Relaxed structures: HfNb2O7

Hydrostatic pressure was applied to HfNb2O7. The atoms and the lattice relaxed at each pressure.

HfNb2O7 (Pa-3), at 2 GPa, relaxed in r2SCAN:
{"group": "Pa-3", "cell": {"a": 9.052}, "sites": [["Hf", "4a", 0, 0, 0], ["Nb", "8c", 0.122, 0.622, 0.878], ["O", "4b", 0, 0, 0.5], ["O", "24d", 0.0673, 0.6852, 0.3874]]}

HfNb2O7 (Pa-3), at 2 GPa, relaxed in PBEsol:
{"group": "Pa-3", "cell": {"a": 9.064}, "sites": [["Hf", "4a", 0, 0, 0], ["Nb", "8c", 0.1213, 0.6213, 0.8787], ["O", "4b", 0, 0, 0.5], ["O", "24d", 0.067, 0.6863, 0.3904]]}

HfNb2O7 (Pa-3), at 4 GPa, relaxed in r2SCAN:
{"group": "Pa-3", "cell": {"a": 8.81}, "sites": [["Hf", "4a", 0, 0, 0], ["Nb", "8c", 0.1263, 0.6263, 0.8737], ["O", "4b", 0, 0, 0.5], ["O", "24d", 0.069, 0.6764, 0.3664]]}

HfNb2O7 (Pa-3), at 4 GPa, relaxed in PBEsol:
{"group": "Pa-3", "cell": {"a": 8.828}, "sites": [["Hf", "4a", 0, 0, 0], ["Nb", "8c", 0.1254, 0.6254, 0.8746], ["O", "4b", 0, 0, 0.5], ["O", "24d", 0.0686, 0.6776, 0.3695]]}

HfNb2O7 (Pa-3), at 6 GPa, relaxed in r2SCAN:
{"group": "Pa-3", "cell": {"a": 8.539}, "sites": [["Hf", "4a", 0, 0, 0], ["Nb", "8c", 0.1309, 0.6309, 0.8691], ["O", "4b", 0, 0, 0.5], ["O", "24d", 0.0702, 0.6671, 0.3456]]}

HfNb2O7 (Pa-3), at 6 GPa, relaxed in PBEsol:
{"group": "Pa-3", "cell": {"a": 8.512}, "sites": [["Hf", "4a", 0, 0, 0], ["Nb", "8c", 0.131, 0.631, 0.869], ["O", "4b", 0, 0, 0.5], ["O", "24d", 0.07, 0.6667, 0.3445]]}
